Relaxed structures: InWN3

Biaxial strain was applied to InWN3 in the (001) plane. Positive strain is tensile. Indices refer to the conventional cell of the ordered crystal (Pmc21). The atoms and the rest of the lattice relaxed, so that the only stress is the imposed one.

InWN3 (Pmc21), +1% biaxial strain in the (001) plane, relaxed in PBEsol (VASP) (doubtful):
{"group": "Pmc2_1", "cell": {"a": 3.605, "b": 6.137, "c": 5.62}, "sites": [["In", "2a", 0, 0.1992, 0.9677], ["N", "2a", 0, 0.2037, 0.359], ["N", "2b", 0.5, 0.1251, 0.7498], ["N", "2b", 0.5, 0.4426, 0.0982], ["W", "2b", 0.5, 0.2858, 0.4634]]}

InWN3 (Pmc21), +2% biaxial strain in the (001) plane, relaxed in PBEsol (VASP) (doubtful):
{"group": "Pmc2_1", "cell": {"a": 3.641, "b": 6.197, "c": 5.563}, "sites": [["In", "2a", 0, 0.187, 0.9662], ["N", "2a", 0, 0.2051, 0.3599], ["N", "2b", 0.5, 0.1266, 0.7495], ["N", "2b", 0.5, 0.4442, 0.1017], ["W", "2b", 0.5, 0.2908, 0.4608]]}

InWN3 (Pmc21), +3% biaxial strain in the (001) plane, relaxed in PBEsol (VASP) (doubtful):
{"group": "Pmc2_1", "cell": {"a": 3.677, "b": 6.258, "c": 5.51}, "sites": [["In", "2a", 0, 0.176, 0.9645], ["N", "2a", 0, 0.2069, 0.3605], ["N", "2b", 0.5, 0.1272, 0.7497], ["N", "2b", 0.5, 0.4467, 0.1049], ["W", "2b", 0.5, 0.2945, 0.4586]]}

InWN3 (Pmc21), +3% biaxial strain in the (001) plane, other dimensions held, relaxed in PBEsol (VASP) (doubtful):
{"group": "Pmc2_1", "cell": {"a": 3.677, "b": 6.258, "c": 5.681}, "sites": [["In", "2a", 0, 0.1829, 0.9691], ["N", "2a", 0, 0.2086, 0.3605], ["N", "2b", 0.5, 0.1322, 0.7456], ["N", "2b", 0.5, 0.4437, 0.1003], ["W", "2b", 0.5, 0.2939, 0.4625]]}
